MgZnCdS3 (P1)

MgZnCdS3 was built from MgZn2O3 (Cc) by replacing 50% of the Zn by Cd in an ordered pattern, then replacing O by S.

Method
Our DFT code relaxed the cell in PBEsol, with our DFT code's soft PAW datasets, plane waves to 420 eV, Gaussian smearing of 0.02 eV. A copy was also relaxed with the hybrid HSE06 (our DFT code) and the machine-learned potential MACE-MPA-0.

Computing times, on virtual CPUs of a shared AMD EPYC server
Method | k-points | One run
PBEsol (our DFT code) | 5×5×4 | 2.1 min on 1 CPU
r2SCAN (our DFT code) | 5×5×4 | 82 s on 1 CPU
HSE06 (our DFT code) | 3×3×3 | 84 s on 2 CPUs
HSE06 (VASP) | 3×3×2 | not given
MACE-MPA-0 | n/a | under 1 s on 1 CPU
One run is the wall time to compute the 12-atom cell from scratch, at fixed geometry with those k-points, plus any analysis of its bands, orbitals and charges, which differs between methods. Semilocal runs correct the energies, forces and stresses of HSE06 (our DFT code) for a coarse k-mesh, and a single run's time leaves them out.

The formation energy's elemental references include the S8 molecule. The HSE06 k-mesh is coarse, which can put its gap about 0.05 eV off.

Structure
The crystal is triclinic (P1). Its primitive cell in fractional coordinates:
a, b, c = 6.878, 6.874, 6.846 Å; α, β, γ = 99.44°, 99.44°, 120.16°
S 0.5252 0.7144 0.8591
S 0.6977 0.5536 0.3854
S 0.3645 0.8524 0.3583
S 0.8922 0.386 0.8853
S 0.2015 0.0202 0.8756
S 0.0611 0.2158 0.3767
Mg 0.9168 0.0799 0.9995
Mg 0.0875 0.9132 0.4993
Cd 0.7484 0.2468 0.4968
Cd 0.5765 0.4197 0.9971
Zn 0.2498 0.7451 0.9963
Zn 0.4103 0.5846 0.4968

Stability
At 0 K, PBEsol finds no imaginary vibration at the zone centre.

Properties
Property | PBEsol | HSE06 | MACE-MPA-0
Band gap (eV) | 2.02 | 3.17 | n/a
Formation energy (eV/atom) | −0.958 | −1.104 | −0.954
Volume per atom (Å³) | 22.02 | 22.59 | 23.03
Mean static permittivity | 8.4 | n/a | n/a
Bulk modulus (GPa) | 65 | 64 | 59

In PBEsol the gap is direct; the valence edge is mainly S p. The hybrid DD-r2SCANH in the program VASP has no result, as it needs a permittivity, and no sound one was reached.